Magnetic moments of Eu2GeSe4 (P21)

The starting structure is Materials Project mp-629088.

Method
VASP relaxed the atoms and the lattice in PBE+U, with PBE PAW potentials (Ge_d, Se, Eu), a 520 eV cutoff, Gaussian smearing of 0.05 eV, U = 6 eV on Eu f and 4×3×3 k-points along the computed cell's own vectors. The spins are collinear and spin–orbit coupling is left out, so no moment has an orbital part. An atom's moment is the part within a sphere round it, so the atoms' moments needn't add up to the cell's. In a test, a search of spin orders like the one below ended with antiparallel spins for three in four known antiferromagnets, and with parallel ones for seven in eight ferromagnets.

Computing times, on virtual CPUs of a shared server
Method | k-points | Work | Runs | Total CPU time
PBE+U (VASP) | 4×3×3 | 1 cell of 14 atoms, relaxed | 8 | 22 h
A total includes any relaxation, mostly from another method's geometry, and further runs for band edges, spin states, other properties or references, whose cells and meshes can differ.

The PBE+U formation energy is against the pure elements, each relaxed by the same method. It includes the fitted corrections of Wang et al. (2021) that the Materials Project uses: −0.472 eV for each Se. In a test on known compounds, such values lay typically 0.05 eV per atom from measured enthalpies, and over 0.18 in one case of ten. It doesn't show whether the crystal is stable against other compounds.

Structure
The crystal is monoclinic (P21). Its 14-atom cell in extended XYZ format, in Å:
14
Lattice="7.04 0 -0.0087 0 7.259 0 -2.5833 0 8.0522" pbc="T T T"
Ge 3.603 5.443 5.582
Ge 0.854 1.814 2.462
Se -0.436 3.777 2.022
Se 1.756 5.161 7.071
Se 4.893 0.147 6.021
Se 3.015 5.029 3.316
Se -1.832 3.754 6.155
Se 2.7 1.531 0.973
Se 1.441 1.399 4.727
Se 6.289 0.125 1.889
Eu 4.323 2.061 3.586
Eu 2.863 2.192 7.538
Eu 0.133 5.69 4.457
Eu 1.593 5.822 0.505

Spin moments in μB, in the same order of atoms:
PBE+U: 0.00 0.00 −0.03 −0.02 −0.03 −0.02 −0.03 −0.02 −0.02 −0.03 6.74 6.74 6.74 6.74

Results
Net spin moment of the 14-atom cell: PBE+U gives 28.00 μB
Formation energy: PBE+U gives −1.536 eV/atom
Volume: PBE+U gives 29.38 Å³ per atom

In PBE+U the state given has parallel spins, and a gap at the computed k-points. Its spins started with sizes of 7 μB on Eu. The crystal was first relaxed from a start with parallel spins, and two other patterns of signs were then tried at that geometry. The first state is the one given. The nearest other had antiparallel spins that cancel, and lay within 1 meV per atom of Eu of it, above or below. So small a difference leaves the true order open. The relaxation kept the symmetry of the atoms and their starting spins. Any distortions of under 0.02 Å were then averaged out.

Experiment
The measured ordered moment of Eu is 6.92 μB at 2 K (Tampier et al., 2002; it includes the orbital moment).